Relaxed structures: CdZnSeTe

In CdZnSeTe, every Zn atom was replaced by Be or Hg. Each began in the structure of CdZnSeTe, and the atoms and the lattice relaxed within its symmetry.

CdZnSeTe (Pmm2), relaxed in r2SCAN (our DFT code):
{"group": "Pmm2", "cell": {"a": 4.287, "b": 4.342, "c": 6.154}, "sites": [["Cd", "1a", 0, 0, 0.9805], ["Se", "1b", 0, 0.5, 0.7297], ["Te", "1c", 0.5, 0, 0.2736], ["Zn", "1d", 0.5, 0.5, 0.5162]]}

CdZnSeTe (Pmm2), relaxed in PBEsol+D3(BJ) (GPAW):
{"group": "Pmm2", "cell": {"a": 4.2, "b": 4.255, "c": 6.018}, "sites": [["Cd", "1a", 0, 0, 0.9808], ["Se", "1b", 0, 0.5, 0.7301], ["Te", "1c", 0.5, 0, 0.2729], ["Zn", "1d", 0.5, 0.5, 0.5162]]}

CdZnSeTe (Pmm2), relaxed in r2SCAN+D3(BJ)-ATM (our DFT code):
{"group": "Pmm2", "cell": {"a": 4.266, "b": 4.323, "c": 6.127}, "sites": [["Cd", "1a", 0, 0, 0.9803], ["Se", "1b", 0, 0.5, 0.7296], ["Te", "1c", 0.5, 0, 0.2737], ["Zn", "1d", 0.5, 0.5, 0.5163]]}

CdBeSeTe (Pmm2), relaxed in r2SCAN (our DFT code):
{"group": "Pmm2", "cell": {"a": 4.054, "b": 4.14, "c": 6.062}, "sites": [["Be", "1d", 0.5, 0.5, 0.5164], ["Cd", "1a", 0, 0, 0.98], ["Se", "1b", 0, 0.5, 0.7083], ["Te", "1c", 0.5, 0, 0.2953]]}

CdBeSeTe (Pmm2), relaxed in r2SCAN+D3(BJ)-ATM (our DFT code):
{"group": "Pmm2", "cell": {"a": 4.032, "b": 4.119, "c": 6.04}, "sites": [["Be", "1d", 0.5, 0.5, 0.5165], ["Cd", "1a", 0, 0, 0.9799], ["Se", "1b", 0, 0.5, 0.708], ["Te", "1c", 0.5, 0, 0.2956]]}

CdHgSeTe (Pmm2), relaxed in r2SCAN (our DFT code):
{"group": "Pmm2", "cell": {"a": 4.511, "b": 4.516, "c": 6.324}, "sites": [["Cd", "1a", 0, 0, 0.9818], ["Hg", "1d", 0.5, 0.5, 0.515], ["Se", "1b", 0, 0.5, 0.7539], ["Te", "1c", 0.5, 0, 0.2493]]}

CdHgSeTe (Pmm2), relaxed in PBEsol+D3(BJ) (GPAW):
{"group": "Pmm2", "cell": {"a": 4.417, "b": 4.422, "c": 6.197}, "sites": [["Cd", "1a", 0, 0, 0.9825], ["Hg", "1d", 0.5, 0.5, 0.5153], ["Se", "1b", 0, 0.5, 0.7544], ["Te", "1c", 0.5, 0, 0.2478]]}

CdHgSeTe (Pmm2), relaxed in r2SCAN+D3(BJ)-ATM (our DFT code):
{"group": "Pmm2", "cell": {"a": 4.491, "b": 4.498, "c": 6.291}, "sites": [["Cd", "1a", 0, 0, 0.9816], ["Hg", "1d", 0.5, 0.5, 0.5152], ["Se", "1b", 0, 0.5, 0.7538], ["Te", "1c", 0.5, 0, 0.2493]]}
